Relaxed structures: K3TaSeTe3

In K3TaSeTe3, every K atom was replaced by Na, Rb, Ag or Cs. Each began in the structure of K3TaSeTe3, and the atoms and the lattice relaxed within its symmetry.

Rb3TaSeTe3 (R3m), held on the lattice of K3TaSeTe3, relaxed in PBEsol (GPAW):
{"group": "R3m", "cell": {"a": 11.954, "c": 6.974}, "sites": [["Rb", "9b", 0.1776, 0.3553, 0.674], ["Se", "3a", 0, 0, 0.0381], ["Ta", "3a", 0, 0, 0.3769], ["Te", "9b", 0.2131, 0.4262, 0.1601]]}
